Relaxed structures: TiTaAl6

In TiTaAl6, every Ta atom was replaced by Nb, Mo or W. Each began in the structure of TiTaAl6, and the atoms and the lattice relaxed within its symmetry.

TiMoAl6 (P4/mmm), relaxed in PBE (VASP):
{"group": "P4/mmm", "cell": {"a": 3.814, "c": 8.484}, "sites": [["Al", "1b", 0, 0, 0.5], ["Al", "1c", 0.5, 0.5, 0], ["Al", "4i", 0, 0.5, 0.2514], ["Mo", "1a", 0, 0, 0], ["Ti", "1d", 0.5, 0.5, 0.5]]}
